Relaxed structures: AgCu5

In AgCu5, one Cu atom in 30 (site 2 of 3) was replaced by Mn, Pd or Au. All runs used one cell of 36 atoms, in which the atoms and the lattice relaxed.

AgCu5 (Cmmm), relaxed in PBEsol:
{"group": "Cmmm", "cell": {"a": 3.645, "b": 10.911, "c": 3.695}, "sites": [["Ag", "2c", 0, 0.5, 0.5], ["Cu", "2a", 0, 0, 0], ["Cu", "4i", 0, 0.3282, 0], ["Cu", "4j", 0, 0.1724, 0.5]]}

AgCu5 (Cmmm), relaxed in HSE06:
{"group": "Cmmm", "cell": {"a": 3.71, "b": 11.095, "c": 3.78}, "sites": [["Ag", "2c", 0, 0.5, 0.5], ["Cu", "2a", 0, 0, 0], ["Cu", "4i", 0, 0.3284, 0], ["Cu", "4j", 0, 0.1724, 0.5]]}

Mn substituting for Cu (site 2 of 3) in AgCu5 (Cmmm), 1 in 30, spin-polarized, relaxed in r2SCAN:
{"group": "Amm2", "cell": {"a": 7.448, "b": 11.017, "c": 11.005}, "sites": [["Ag", "4c", 0.2534, 0, 0.8354], ["Ag", "8f", 0.2502, 0.167, 0.3329], ["Cu", "2a", 0, 0, 0.0056], ["Cu", "2a", 0, 0, 0.3351], ["Cu", "2b", 0.5, 0, 0.0079], ["Cu", "2b", 0.5, 0, 0.3305], ["Cu", "2b", 0.5, 0, 0.6611], ["Cu", "4c", 0.2475, 0, 0.161], ["Cu", "4c", 0.2551, 0, 0.5037], ["Cu", "4d", 0, 0.1666, 0.8352], ["Cu", "4d", 0, 0.1675, 0.1615], ["Cu", "4d", 0, 0.1693, 0.5038], ["Cu", "4e", 0.5, 0.1657, 0.1613], ["Cu", "4e", 0.5, 0.1672, 0.8338], ["Cu", "4e", 0.5, 0.1674, 0.5047], ["Cu", "8f", 0.2507, 0.1665, 0.0065], ["Cu", "8f", 0.2533, 0.1675, 0.6603], ["Mn", "2a", 0, 0, 0.6605]]}

Mn substituting for Cu (site 2 of 3) in AgCu5 (Cmmm), 1 in 30, spin-polarized, relaxed in PBEsol:
{"group": "Amm2", "cell": {"a": 7.399, "b": 10.952, "c": 10.943}, "sites": [["Ag", "4c", 0.2525, 0, 0.835], ["Ag", "8f", 0.2502, 0.167, 0.333], ["Cu", "2a", 0, 0, 0.0053], ["Cu", "2a", 0, 0, 0.3343], ["Cu", "2b", 0.5, 0, 0.0071], ["Cu", "2b", 0.5, 0, 0.3313], ["Cu", "2b", 0.5, 0, 0.6615], ["Cu", "4c", 0.2481, 0, 0.1613], ["Cu", "4c", 0.2531, 0, 0.504], ["Cu", "4d", 0, 0.1663, 0.8342], ["Cu", "4d", 0, 0.1672, 0.1618], ["Cu", "4d", 0, 0.1683, 0.504], ["Cu", "4e", 0.5, 0.1661, 0.1617], ["Cu", "4e", 0.5, 0.167, 0.8337], ["Cu", "4e", 0.5, 0.1671, 0.5047], ["Cu", "8f", 0.2506, 0.1666, 0.0061], ["Cu", "8f", 0.2517, 0.1669, 0.6608], ["Mn", "2a", 0, 0, 0.6606]]}

Pd substituting for Cu (site 2 of 3) in AgCu5 (Cmmm), 1 in 30, relaxed in r2SCAN:
{"group": "Amm2", "cell": {"a": 7.45, "b": 11.017, "c": 11.012}, "sites": [["Ag", "4c", 0.2551, 0, 0.8366], ["Ag", "8f", 0.2495, 0.1672, 0.3326], ["Cu", "2a", 0, 0, 0.0061], ["Cu", "2a", 0, 0, 0.3342], ["Cu", "2b", 0.5, 0, 0.0081], ["Cu", "2b", 0.5, 0, 0.3315], ["Cu", "2b", 0.5, 0, 0.6612], ["Cu", "4c", 0.2486, 0, 0.161], ["Cu", "4c", 0.2565, 0, 0.5027], ["Cu", "4d", 0, 0.1659, 0.8358], ["Cu", "4d", 0, 0.1674, 0.1616], ["Cu", "4d", 0, 0.1708, 0.5027], ["Cu", "4e", 0.5, 0.1669, 0.1613], ["Cu", "4e", 0.5, 0.1672, 0.5044], ["Cu", "4e", 0.5, 0.1677, 0.8338], ["Cu", "8f", 0.2502, 0.1667, 0.007], ["Cu", "8f", 0.2539, 0.1671, 0.6603], ["Pd", "2a", 0, 0, 0.6598]]}

Pd substituting for Cu (site 2 of 3) in AgCu5 (Cmmm), 1 in 30, relaxed in PBEsol:
{"group": "Amm2", "cell": {"a": 7.399, "b": 10.96, "c": 10.967}, "sites": [["Ag", "4c", 0.255, 0, 0.8365], ["Ag", "8f", 0.2496, 0.1671, 0.3326], ["Cu", "2a", 0, 0, 0.0057], ["Cu", "2a", 0, 0, 0.3342], ["Cu", "2b", 0.5, 0, 0.0076], ["Cu", "2b", 0.5, 0, 0.3316], ["Cu", "2b", 0.5, 0, 0.6615], ["Cu", "4c", 0.2486, 0, 0.1614], ["Cu", "4c", 0.256, 0, 0.5025], ["Cu", "4d", 0, 0.1659, 0.8355], ["Cu", "4d", 0, 0.1674, 0.1619], ["Cu", "4d", 0, 0.1705, 0.5025], ["Cu", "4e", 0.5, 0.1669, 0.1617], ["Cu", "4e", 0.5, 0.1672, 0.5041], ["Cu", "4e", 0.5, 0.1676, 0.8338], ["Cu", "8f", 0.2503, 0.1667, 0.0065], ["Cu", "8f", 0.2536, 0.1671, 0.6607], ["Pd", "2a", 0, 0, 0.6601]]}

Au substituting for Cu (site 2 of 3) in AgCu5 (Cmmm), 1 in 30, relaxed in r2SCAN:
{"group": "Amm2", "cell": {"a": 7.48, "b": 11.017, "c": 11.034}, "sites": [["Ag", "4c", 0.2571, 0, 0.838], ["Ag", "8f", 0.2495, 0.1672, 0.3324], ["Au", "2a", 0, 0, 0.6591], ["Cu", "2a", 0, 0, 0.0067], ["Cu", "2a", 0, 0, 0.3332], ["Cu", "2b", 0.5, 0, 0.0087], ["Cu", "2b", 0.5, 0, 0.3308], ["Cu", "2b", 0.5, 0, 0.6614], ["Cu", "4c", 0.249, 0, 0.1611], ["Cu", "4c", 0.2599, 0, 0.5013], ["Cu", "4d", 0, 0.1661, 0.8373], ["Cu", "4d", 0, 0.1668, 0.1618], ["Cu", "4d", 0, 0.173, 0.5014], ["Cu", "4e", 0.5, 0.1667, 0.1615], ["Cu", "4e", 0.5, 0.1676, 0.5038], ["Cu", "4e", 0.5, 0.1681, 0.834], ["Cu", "8f", 0.2506, 0.1666, 0.0073], ["Cu", "8f", 0.2565, 0.168, 0.6602]]}

Au substituting for Cu (site 2 of 3) in AgCu5 (Cmmm), 1 in 30, relaxed in PBEsol:
{"group": "Amm2", "cell": {"a": 7.432, "b": 10.96, "c": 10.981}, "sites": [["Ag", "4c", 0.2568, 0, 0.8378], ["Ag", "8f", 0.2496, 0.1671, 0.3324], ["Au", "2a", 0, 0, 0.6596], ["Cu", "2a", 0, 0, 0.0062], ["Cu", "2a", 0, 0, 0.3335], ["Cu", "2b", 0.5, 0, 0.0082], ["Cu", "2b", 0.5, 0, 0.3309], ["Cu", "2b", 0.5, 0, 0.6617], ["Cu", "4c", 0.2489, 0, 0.1614], ["Cu", "4c", 0.2592, 0, 0.5012], ["Cu", "4d", 0, 0.1662, 0.837], ["Cu", "4d", 0, 0.1669, 0.1622], ["Cu", "4d", 0, 0.1725, 0.5012], ["Cu", "4e", 0.5, 0.1666, 0.1618], ["Cu", "4e", 0.5, 0.1676, 0.5036], ["Cu", "4e", 0.5, 0.1681, 0.834], ["Cu", "8f", 0.2506, 0.1666, 0.0068], ["Cu", "8f", 0.2562, 0.168, 0.6606]]}

Au substituting for Cu (site 2 of 3) in AgCu5 (Cmmm), 1 in 30, relaxed in HSE06:
{"group": "Amm2", "cell": {"a": 7.604, "b": 11.149, "c": 11.166}, "sites": [["Ag", "4c", 0.2565, 0, 0.8377], ["Ag", "8f", 0.2496, 0.1671, 0.3323], ["Au", "2a", 0, 0, 0.6598], ["Cu", "2a", 0, 0, 0.0061], ["Cu", "2a", 0, 0, 0.333], ["Cu", "2b", 0.5, 0, 0.0077], ["Cu", "2b", 0.5, 0, 0.3315], ["Cu", "2b", 0.5, 0, 0.662], ["Cu", "4c", 0.2493, 0, 0.1614], ["Cu", "4c", 0.258, 0, 0.5015], ["Cu", "4d", 0, 0.1661, 0.8366], ["Cu", "4d", 0, 0.1669, 0.1623], ["Cu", "4d", 0, 0.1719, 0.5011], ["Cu", "4e", 0.5, 0.1672, 0.162], ["Cu", "4e", 0.5, 0.1672, 0.5034], ["Cu", "4e", 0.5, 0.1679, 0.8341], ["Cu", "8f", 0.2505, 0.1667, 0.0069], ["Cu", "8f", 0.2554, 0.1675, 0.6607]]}
